Tetragonal Ni4InSn6 from first principles

The starting structure is a calculated one from the Alexandria database (agm002297413).

Method
Our DFT code relaxed the cell in r2SCAN, with our DFT code's soft PAW datasets, plane waves to 500 eV, Gaussian smearing of 0.1 eV. That geometry also served for the hybrid HSE06 (our DFT code). A copy was also relaxed with PBEsol (our DFT code) and the machine-learned potential PET-OMat-S.

Computing times, on virtual CPUs of a shared AMD EPYC server
Method | k-points | One run
r2SCAN (our DFT code) | 6×6×6 | 89 s on 1 CPU
r2SCAN (VASP) | 6×6×6 | not given
PBEsol (our DFT code) | 6×6×6 | 57 s on 1 CPU
r2SCAN (our DFT code, second run) | 6×6×6 | 61 s on 1 CPU
HSE06 (our DFT code) | 6×6×6 | 83 s on 8 CPUs
PET-OMat-S | n/a | under 1 s on 1 CPU
One run is the wall time to compute the 11-atom cell from scratch, at fixed geometry with those k-points, plus any analysis of its bands, orbitals and charges, which differs between methods.

The properties listed below are for a state with no moment on Ni. HSE06 tends to make a metal's bands too wide and its moments too large, so a GGA is often nearer to measurement. The density of states is a broadened average over interpolated bands, and can be 20% or more from the value at the Fermi level itself.

Structure
The crystal is tetragonal (I-42m). Its primitive cell in fractional coordinates:
a, b, c = 6.697, 6.697, 6.697 Å; α, β, γ = 119.3°, 119.3°, 91.21°
Ni 0.6002 0.6002 0.3466
Ni 0.3998 0.7464 0
Ni 0.2536 0.2536 0.6534
Ni 0.7464 0.3998 0
In 0 0 0
Sn 0.5 0 0.5
Sn 0 0.5 0.5
Sn 0.8795 0.8795 0.3306
Sn 0.1205 0.4511 0
Sn 0.5489 0.5489 0.6694
Sn 0.4511 0.1205 0

Stability
At 0 K, PBEsol finds no imaginary vibration at the zone centre, though PET-OMat-S finds a vibration that is very soft or unstable.

Properties
Property | Method and value
Formation energy (eV/atom) | r2SCAN gives −0.036, PBEsol gives −0.159, PET-OMat-S gives −0.120
Volume per atom (Å³) | r2SCAN gives 19.50, PBEsol gives 19.15, PET-OMat-S gives 20.01
Bulk modulus (GPa) | PBEsol gives 94
Density of states within 0.4 eV of E_F (states/eV per atom) | r2SCAN gives 0.49, HSE06 gives 0.38, PBEsol gives 0.52
Shear modulus (GPa) | PBEsol gives 30
Debye temperature from elasticity (K) | PBEsol gives 238
Highest phonon at Γ (cm⁻¹) | PBEsol gives 234, PET-OMat-S gives 215

It has no band gap in r2SCAN, and the states at the Fermi level are mainly Ni d and Sn p. It has none in HSE06 either.